Relaxed structures: Pb2Sn2I7Br

Biaxial strain was applied to a sheet of Pb2Sn2I7Br in its plane. Positive strain is tensile. Only the atoms relaxed in the strained cells.

A sheet of Pb2Sn2I7Br, relaxed in r2SCAN (GPAW):
12
Lattice="0 -9.1059 0 7.8918 4.5529 0 0 0 16.6687" pbc="T T F"
I 2.654 -4.553 6.53
I 6.541 -2.274 6.472
I 2.666 0 6.484
I 6.541 2.274 6.472
Sn 3.962 -2.252 8.354
Pb 0 0 8.365
Pb 7.877 0 8.372
Sn 3.962 2.252 8.354
Br 5.216 0 9.912
I 1.345 -6.839 10.24
I 5.243 -4.553 10.215
I 1.345 -2.267 10.24

A sheet of Pb2Sn2I7Br, relaxed in PBEsol (CP2K):
12
Lattice="0 -9.0297 0 7.8257 4.5149 0 0 0 16.6687" pbc="T T F"
I 6.49 -2.253 6.441
I 6.49 2.253 6.441
I 2.63 -4.515 6.508
I 2.643 0 6.454
Sn 3.926 -2.235 8.358
Pb 0 0 8.352
Pb 7.804 0 8.376
Sn 3.926 2.235 8.358
Br 5.175 0 9.958
I 5.197 -4.515 10.238
I 1.337 -6.784 10.264
I 1.337 -2.246 10.264

A sheet of Pb2Sn2I7Br, +1% biaxial strain in its plane, relaxed in PBE (GPAW):
12
Lattice="0 -9.2763 0 8.0398 4.6382 0 0 0 16.6687" pbc="T T F"
I 6.663 -2.318 6.495
I 2.715 0 6.509
I 6.663 2.318 6.495
I 2.708 -4.638 6.56
Pb 8.038 -4.638 8.361
Sn 4.036 -2.292 8.359
Pb 8.023 0 8.369
Sn 4.036 2.292 8.359
Br 5.318 0 9.895
I 1.369 -6.967 10.212
I 5.339 -4.638 10.189
I 1.369 -2.31 10.212

A sheet of Pb2Sn2I7Br, +1% biaxial strain in its plane, relaxed in r2SCAN (GPAW):
12
Lattice="0 -9.1974 0 7.9709 4.5987 0 0 0 16.6687" pbc="T T F"
I 6.604 -2.296 6.496
I 2.696 0 6.509
I 6.604 2.296 6.496
I 2.682 -4.599 6.558
Pb 7.969 -4.599 8.364
Sn 4.004 -2.272 8.356
Pb 7.956 0 8.372
Sn 4.004 2.272 8.356
Br 5.271 0 9.888
I 1.354 -6.909 10.214
I 5.299 -4.599 10.19
I 1.354 -2.288 10.214

A sheet of Pb2Sn2I7Br, +1% biaxial strain in its plane, relaxed in PBEsol (CP2K):
12
Lattice="0 -9.1187 0 7.903 4.5594 0 0 0 16.6687" pbc="T T F"
I 2.658 -4.559 6.536
I 6.554 -2.275 6.466
I 2.669 0 6.479
I 6.554 2.275 6.466
Pb 0.001 0 8.349
Sn 3.964 -2.257 8.36
Pb 7.877 0 8.377
Sn 3.964 2.257 8.36
Br 5.229 0 9.932
I 1.35 -6.852 10.238
I 5.25 -4.559 10.213
I 1.35 -2.267 10.238

A sheet of Pb2Sn2I7Br, +2% biaxial strain in its plane, relaxed in PBE (GPAW):
12
Lattice="0 -9.3682 0 8.1194 4.6841 0 0 0 16.6687" pbc="T T F"
I 6.727 -2.34 6.519
I 2.744 0 6.533
I 6.727 2.34 6.519
I 2.736 -4.684 6.588
Pb 8.117 -4.684 8.359
Sn 4.078 -2.313 8.36
Pb 8.101 0 8.369
Sn 4.078 2.313 8.36
Br 5.373 0 9.87
I 1.38 -7.037 10.185
I 5.395 -4.684 10.164
I 1.38 -2.331 10.185

A sheet of Pb2Sn2I7Br, +2% biaxial strain in its plane, relaxed in r2SCAN (GPAW):
12
Lattice="0 -9.2885 0 8.0498 4.6442 0 0 0 16.6687" pbc="T T F"
I 6.664 -2.317 6.52
I 2.727 0 6.534
I 6.664 2.317 6.52
I 2.711 -4.644 6.586
Pb 8.047 -4.644 8.363
Sn 4.047 -2.292 8.357
Pb 8.035 0 8.372
Sn 4.047 2.292 8.357
Br 5.326 0 9.863
I 1.361 -6.98 10.187
I 5.357 -4.644 10.166
I 1.361 -2.309 10.187

A sheet of Pb2Sn2I7Br, +2% biaxial strain in its plane, relaxed in PBEsol (CP2K):
12
Lattice="0 -9.209 0 7.9813 4.6045 0 0 0 16.6687" pbc="T T F"
I 6.62 -2.297 6.49
I 2.697 0 6.505
I 6.62 2.297 6.49
I 2.684 -4.605 6.565
Pb 7.979 -4.605 8.344
Sn 4.001 -2.277 8.365
Pb 7.954 0 8.373
Sn 4.001 2.277 8.365
Br 5.281 0 9.907
I 1.364 -6.921 10.21
I 5.304 -4.605 10.188
I 1.364 -2.288 10.21

A sheet of Pb2Sn2I7Br, +4% biaxial strain in its plane, relaxed in PBE (GPAW):
12
Lattice="0 -9.5519 0 8.2786 4.7759 0 0 0 16.6687" pbc="T T F"
I 2.792 -4.776 6.647
I 6.846 -2.381 6.569
I 2.813 0 6.584
I 6.846 2.381 6.569
Pb 8.269 -4.776 8.36
Sn 4.168 -2.348 8.361
Pb 8.265 0 8.37
Sn 4.168 2.348 8.361
Br 5.482 0 9.822
I 1.391 -7.18 10.129
I 5.519 -4.776 10.113
I 1.391 -2.372 10.129

A sheet of Pb2Sn2I7Br, +4% biaxial strain in its plane, relaxed in r2SCAN (GPAW):
12
Lattice="0 -9.4706 0 8.2077 4.7353 0 0 0 16.6687" pbc="T T F"
I 2.779 -4.735 6.646
I 6.764 -2.355 6.563
I 2.812 0 6.586
I 6.764 2.355 6.563
Pb 8.196 -4.735 8.362
Sn 4.146 -2.324 8.36
Pb 8.2 0 8.369
Sn 4.146 2.324 8.36
Br 5.448 0 9.817
I 1.351 -7.124 10.132
I 5.495 -4.735 10.122
I 1.351 -2.347 10.132

A sheet of Pb2Sn2I7Br, +4% biaxial strain in its plane, relaxed in PBEsol (CP2K):
12
Lattice="0 -9.3896 0 8.1378 4.6948 0 0 0 16.6687" pbc="T T F"
I 6.737 -2.339 6.541
I 6.737 2.339 6.541
I 2.747 -4.695 6.624
I 2.757 0 6.556
Pb 0.001 0 8.342
Sn 4.089 -2.322 8.365
Pb 8.104 0 8.379
Sn 4.089 2.322 8.365
Br 5.398 0 9.856
I 5.418 -4.695 10.136
I 1.375 -7.06 10.155
I 1.375 -2.33 10.155
